Relaxed structures: La5Rh2Ge

One point defect at a time was put into La5Rh2Ge: Ge-on-Rh antisite; La-on-Rh antisite. The perfect cell has 32 atoms. Its lattice was held, and the atoms relaxed.

La5Rh2Ge (Fmmm), relaxed in r2SCAN:
{"group": "Fmmm", "cell": {"a": 11.36, "b": 11.36, "c": 13.568}, "sites": [["Ge", "8f", 0.25, 0.25, 0.25], ["La", "8e", 0.25, 0.25, 0], ["La", "16m", 0, 0.1633, 0.1401], ["La", "16n", 0.1634, 0, 0.3595], ["Rh", "8g", 0.1379, 0, 0], ["Rh", "8h", 0, 0.1375, 0.5]]}

La5Rh2Ge (Fmmm), relaxed in PBEsol:
{"group": "Fmmm", "cell": {"a": 11.151, "b": 11.151, "c": 13.361}, "sites": [["Ge", "8f", 0.25, 0.25, 0.25], ["La", "8e", 0.25, 0.25, 0], ["La", "16m", 0, 0.1644, 0.1416], ["La", "16n", 0.1647, 0, 0.3582], ["Rh", "8g", 0.1347, 0, 0], ["Rh", "8h", 0, 0.1345, 0.5]]}

La5Rh2Ge (Fmmm), relaxed in r2SCAN+SOC:
{"group": "Fmmm", "cell": {"a": 11.363, "b": 11.363, "c": 13.558}, "sites": [["Ge", "8f", 0.25, 0.25, 0.25], ["La", "8e", 0.25, 0.25, 0], ["La", "16m", 0, 0.1633, 0.1403], ["La", "16n", 0.1633, 0, 0.3595], ["Rh", "8g", 0.138, 0, 0], ["Rh", "8h", 0, 0.1377, 0.5]]}

A neutral Ge-on-Rh antisite in La5Rh2Ge (Fmmm), 32-atom cell, relaxed in r2SCAN:
{"group": "Amm2", "cell": {"a": 11.36, "b": 13.568, "c": 11.36}, "sites": [["Ge", "2a", 0, 0, 0.3787], ["Ge", "8f", 0.249, 0.2483, 0.4979], ["La", "4c", 0.2518, 0, 0.9924], ["La", "4c", 0.2578, 0, 0.5004], ["La", "4d", 0, 0.1367, 0.6001], ["La", "4d", 0, 0.1419, 0.9261], ["La", "4e", 0.5, 0.1416, 0.085], ["La", "4e", 0.5, 0.1429, 0.4082], ["La", "8f", 0.1709, 0.1424, 0.2448], ["La", "8f", 0.3383, 0.1417, 0.7508], ["Rh", "2a", 0, 0, 0.1279], ["Rh", "2b", 0.5, 0, 0.6128], ["Rh", "2b", 0.5, 0, 0.8841], ["Rh", "4c", 0.1383, 0, 0.7508], ["Rh", "4c", 0.3643, 0, 0.2482]]}

A neutral Ge-on-Rh antisite in La5Rh2Ge (Fmmm), 32-atom cell, relaxed in PBEsol:
{"group": "Amm2", "cell": {"a": 11.151, "b": 13.361, "c": 11.151}, "sites": [["Ge", "2a", 0, 0, 0.377], ["Ge", "8f", 0.249, 0.2481, 0.4979], ["La", "4c", 0.2497, 0, 0.9941], ["La", "4c", 0.2558, 0, 0.5016], ["La", "4d", 0, 0.1402, 0.5961], ["La", "4d", 0, 0.1431, 0.9238], ["La", "4e", 0.5, 0.1426, 0.0832], ["La", "4e", 0.5, 0.1436, 0.4105], ["La", "8f", 0.1722, 0.144, 0.2451], ["La", "8f", 0.3373, 0.1428, 0.7512], ["Rh", "2a", 0, 0, 0.1306], ["Rh", "2b", 0.5, 0, 0.6157], ["Rh", "2b", 0.5, 0, 0.8819], ["Rh", "4c", 0.1348, 0, 0.7518], ["Rh", "4c", 0.3669, 0, 0.248]]}

A neutral La-on-Rh antisite in La5Rh2Ge (Fmmm), 32-atom cell, relaxed in r2SCAN:
{"group": "Amm2", "cell": {"a": 11.36, "b": 13.568, "c": 11.36}, "sites": [["Ge", "8f", 0.2536, 0.2494, 0.9983], ["La", "2a", 0, 0, 0.3554], ["La", "4c", 0.2353, 0, 0.0086], ["La", "4c", 0.2495, 0, 0.5031], ["La", "4d", 0, 0.1429, 0.9082], ["La", "4d", 0, 0.1506, 0.5915], ["La", "4e", 0.5, 0.1381, 0.0854], ["La", "4e", 0.5, 0.1391, 0.4176], ["La", "8f", 0.1871, 0.1584, 0.2462], ["La", "8f", 0.3402, 0.1349, 0.7545], ["Rh", "2a", 0, 0, 0.1114], ["Rh", "2b", 0.5, 0, 0.6157], ["Rh", "2b", 0.5, 0, 0.8891], ["Rh", "4c", 0.1347, 0, 0.7481], ["Rh", "4c", 0.3674, 0, 0.2536]]}

A neutral La-on-Rh antisite in La5Rh2Ge (Fmmm), 32-atom cell, relaxed in PBEsol:
{"group": "Amm2", "cell": {"a": 11.151, "b": 13.361, "c": 11.151}, "sites": [["Ge", "8f", 0.2525, 0.2492, 0.4977], ["La", "2a", 0, 0, 0.3847], ["La", "4c", 0.2444, 0, 0.9988], ["La", "4c", 0.2551, 0, 0.5026], ["La", "4d", 0, 0.1446, 0.9147], ["La", "4d", 0, 0.1515, 0.5937], ["La", "4e", 0.5, 0.1413, 0.4154], ["La", "4e", 0.5, 0.1413, 0.0851], ["La", "8f", 0.1762, 0.1492, 0.2437], ["La", "8f", 0.3372, 0.1401, 0.7507], ["Rh", "2a", 0, 0, 0.1143], ["Rh", "2b", 0.5, 0, 0.622], ["Rh", "2b", 0.5, 0, 0.8879], ["Rh", "4c", 0.1343, 0, 0.7515], ["Rh", "4c", 0.3705, 0, 0.2496]]}

A neutral La-on-Rh antisite in La5Rh2Ge (Fmmm), 32-atom cell, relaxed in r2SCAN+SOC:
{"group": "Amm2", "cell": {"a": 11.363, "b": 13.558, "c": 11.363}, "sites": [["Ge", "8f", 0.2536, 0.2493, 0.9984], ["La", "2a", 0, 0, 0.355], ["La", "4c", 0.2353, 0, 0.0091], ["La", "4c", 0.2491, 0, 0.5036], ["La", "4d", 0, 0.1427, 0.9074], ["La", "4d", 0, 0.1514, 0.5909], ["La", "4e", 0.5, 0.1382, 0.0857], ["La", "4e", 0.5, 0.139, 0.4179], ["La", "8f", 0.1872, 0.1585, 0.2463], ["La", "8f", 0.3403, 0.135, 0.7548], ["Rh", "2a", 0, 0, 0.1113], ["Rh", "2b", 0.5, 0, 0.6159], ["Rh", "2b", 0.5, 0, 0.8889], ["Rh", "4c", 0.1344, 0, 0.7472], ["Rh", "4c", 0.3671, 0, 0.2536]]}
